Relaxed structures: GaAlNAs

A uniaxial stress strained GaAlNAs along [11-20]. Positive strain is tensile. Indices refer to the conventional cell of the ordered crystal (P3m1). The atoms and the rest of the lattice relaxed, so that the only stress is the imposed one.

GaAlNAs (P3m1), -1.2% uniaxial strain along [11-20], relaxed in PBEsol (VASP):
{"group": "Cm", "cell": {"a": 6.127, "b": 3.478, "c": 5.996, "beta": 90.1}, "sites": [["Al", "2a", 0.3346, 0, 0.9503], ["As", "2a", 0.3304, 0, 0.3643], ["Ga", "2a", 0.0006, 0, 0.5534], ["N", "2a", 0.001, 0, 0.8819]]}

GaAlNAs (P3m1), +1.2% uniaxial strain along [11-20], relaxed in PBEsol (VASP):
{"group": "Cm", "cell": {"a": 6.065, "b": 3.563, "c": 5.974, "beta": 90.09}, "sites": [["Al", "2a", 0.1679, 0.5, 0.9499], ["As", "2a", 0.1635, 0.5, 0.3654], ["Ga", "2a", 0.0008, 0, 0.5526], ["N", "2a", 0.0011, 0, 0.8822]]}

GaAlNAs (P3m1), +2.4% uniaxial strain along [11-20], relaxed in PBEsol (VASP):
{"group": "Cm", "cell": {"a": 6.039, "b": 3.605, "c": 5.961, "beta": 90.2}, "sites": [["Al", "2a", 0.1694, 0.5, 0.9497], ["As", "2a", 0.1604, 0.5, 0.3659], ["Ga", "2a", 0.0013, 0, 0.5521], ["N", "2a", 0.0022, 0, 0.8823]]}

GaAlNAs (P3m1), +2.4% uniaxial strain along [11-20], other dimensions held, relaxed in PBEsol (VASP):
{"group": "Cm", "cell": {"a": 6.098, "b": 3.605, "c": 5.985, "beta": 90.0}, "sites": [["Al", "2a", 0.1684, 0.5, 0.9499], ["As", "2a", 0.1628, 0.5, 0.3667], ["Ga", "2a", 0.0011, 0, 0.5518], ["N", "2a", 0.001, 0, 0.8816]]}
